Relaxed structures: LaYO3

In LaYO3, one Y atom in 6 was replaced by Zr or Pb. All runs used one cell of 30 atoms, in which the atoms and the lattice relaxed.

Zr substituting for Y in LaYO3 (P3m1), 1 in 6, spin-polarized, relaxed in PBEsol (VASP):
{"group": "P31m", "cell": {"a": 6.525, "c": 11.865}, "sites": [["La", "3c", 0, 0.6647, 0.1147], ["La", "3c", 0, 0.6748, 0.6126], ["O", "1a", 0, 0, 0.1817], ["O", "1a", 0, 0, 0.6926], ["O", "2b", "1/3", "2/3", 0.1895], ["O", "2b", "1/3", "2/3", 0.6809], ["O", "3c", 0, 0.3348, 0.0031], ["O", "3c", 0, 0.3715, 0.4891], ["O", "3c", 0, 0.6659, 0.8355], ["O", "3c", 0, 0.6934, 0.3336], ["Y", "1a", 0, 0, 0.8734], ["Y", "2b", "1/3", "2/3", 0.3753], ["Y", "2b", "1/3", "2/3", 0.867], ["Zr", "1a", 0, 0, 0.3612]]}

Pb substituting for Y in LaYO3 (P3m1), 1 in 6, spin-polarized, relaxed in PBEsol (VASP):
{"group": "P31m", "cell": {"a": 6.578, "c": 11.826}, "sites": [["La", "3c", 0, 0.6657, 0.1139], ["La", "3c", 0, 0.667, 0.6165], ["O", "1a", 0, 0, 0.1794], ["O", "1a", 0, 0, 0.6832], ["O", "2b", "1/3", "2/3", 0.1827], ["O", "2b", "1/3", "2/3", 0.6844], ["O", "3c", 0, 0.3337, 0.9987], ["O", "3c", 0, 0.3565, 0.5018], ["O", "3c", 0, 0.6617, 0.3301], ["O", "3c", 0, 0.6672, 0.8329], ["Pb", "1a", 0, 0, 0.3723], ["Y", "1a", 0, 0, 0.8696], ["Y", "2b", "1/3", "2/3", 0.3705], ["Y", "2b", "1/3", "2/3", 0.8693]]}
